Crystal record: SrIn6Zn4 (P-6m2)

This crystal was modelled from SrMg6Zn4 (P-6m2) by replacing Mg by In.

r2SCAN: meta-GGA DFT (our DFT code), gave the structure
HSE06: hybrid DFT (our DFT code), relaxed for itself
PBEsol: plane-wave DFT (our DFT code), relaxed for itself
r2SCAN+rVV10+SOC: meta-GGA DFT (our DFT code), relaxed for itself

Computing times, on virtual CPUs of a shared AMD EPYC server
Method | k-points | One run
r2SCAN (our DFT code) | 5×5×7 | 74 s on 1 CPU
PBEsol (our DFT code) | 5×5×7 | 37 s on 1 CPU
r2SCAN+rVV10+SOC (our DFT code) | 5×5×7 | 89 s on 2 CPUs
OFR2 (VASP) | 5×5×7 | not given
HSE06 (our DFT code) | 5×5×7 | 52 s on 8 CPUs
HISS (our DFT code) | 5×5×7 | 60 s on 8 CPUs
One run is the wall time to compute the 11-atom cell from scratch, at fixed geometry with those k-points, plus any analysis of its bands, orbitals and charges, which differs between methods.

r2SCAN: This metal's shear constants change too much with the k-mesh or smearing to give. HSE06 tends to make a metal's bands too wide and its moments too large, so a GGA is often nearer to measurement. The density of states is a broadened average over interpolated bands, and can be 20% or more from the value at the Fermi level itself.

data_SrIn6Zn4
_symmetry_space_group_name_H-M 'P-6m2'
_symmetry_Int_Tables_number 187
_cell_length_a 8.155
_cell_length_b 8.155
_cell_length_c 4.377
_cell_angle_alpha 90
_cell_angle_beta 90
_cell_angle_gamma 120
loop_
_atom_site_label
_atom_site_fract_x
_atom_site_fract_y
_atom_site_fract_z
In1 0.1971 0.3942 0
In2 0.2779 0.1389 0.5
Zn1 0 0 0
Zn2 0.0873 0.5436 0.5
Sr1 0.6667 0.3333 0

At 0 K, PBEsol finds no imaginary vibration at the zone centre.

Property | Method and value
Formation energy (eV/atom) | r2SCAN gives −0.108, HSE06 gives −0.091, PBEsol gives −0.078, r2SCAN+rVV10+SOC gives −0.113
Volume per atom (Å³) | r2SCAN gives 22.92, HSE06 gives 23.61, PBEsol gives 22.46, r2SCAN+rVV10+SOC gives 22.40
Bulk modulus (GPa) | r2SCAN gives 49, PBEsol gives 49
Density of states within 0.4 eV of E_F (states/eV per atom) | r2SCAN gives 0.37, HSE06 gives 0.37, PBEsol gives 0.41, r2SCAN+rVV10+SOC gives 0.36
Highest phonon at Γ (cm⁻¹) | PBEsol gives 159

It has no band gap in r2SCAN. It has none in HSE06 or HISS either. With 6×6×9 k-points in place of 5×5×7, r2SCAN gives a density of states within 0.4 eV of E_F of 0.34 states/eV per atom.